Relaxed structures: SiC

In strained SiC, one C atom in 16 was replaced by B, N or P. All runs used one cell of 32 atoms, in which the atoms and the lattice normal to the strained plane relaxed.

B substituting for C in SiC (I-4m2), under +1% of biaxial strain in the (001) plane, 1 in 16, spin-polarized, relaxed in PBE (VASP):
{"group": "I-42m", "cell": {"a": 8.861, "c": 8.751}, "sites": [["B", "2a", 0, 0, 0], ["C", "2b", 0, 0, 0.5], ["C", "4c", 0, 0.5, 0], ["C", "8i", 0.2479, 0.2479, 0.5], ["C", "16j", 0.0001, 0.2518, 0.7483], ["Si", "8i", 0.124, 0.124, 0.6253], ["Si", "8i", 0.1283, 0.1283, 0.1273], ["Si", "16j", 0.1243, 0.3748, 0.8757]]}

N substituting for C in SiC (I-4m2), under +1% of biaxial strain in the (001) plane, 1 in 16, relaxed in PBE (VASP):
{"group": "I-42m", "cell": {"a": 8.861, "c": 8.638}, "sites": [["C", "2b", 0, 0, 0.5], ["C", "4c", 0, 0.5, 0], ["C", "8i", 0.2491, 0.2491, 0.9995], ["C", "16j", 0.0005, 0.2488, 0.7512], ["N", "2a", 0, 0, 0], ["Si", "8i", 0.125, 0.125, 0.6253], ["Si", "8i", 0.1267, 0.1267, 0.1272], ["Si", "16j", 0.1247, 0.3749, 0.3743]]}

P substituting for C in SiC (I-4m2), under +1% of biaxial strain in the (001) plane, 1 in 16, spin-polarized, relaxed in PBE (VASP):
{"group": "I-42m", "cell": {"a": 8.861, "c": 8.858}, "sites": [["C", "2b", 0, 0, 0.5], ["C", "4c", 0, 0.5, 0], ["C", "8i", 0.2464, 0.2464, 0.5], ["C", "16j", 0, 0.2536, 0.7464], ["P", "2a", 0, 0, 0], ["Si", "8i", 0.123, 0.123, 0.6247], ["Si", "8i", 0.1419, 0.1419, 0.1419], ["Si", "16j", 0.123, 0.3754, 0.877]]}
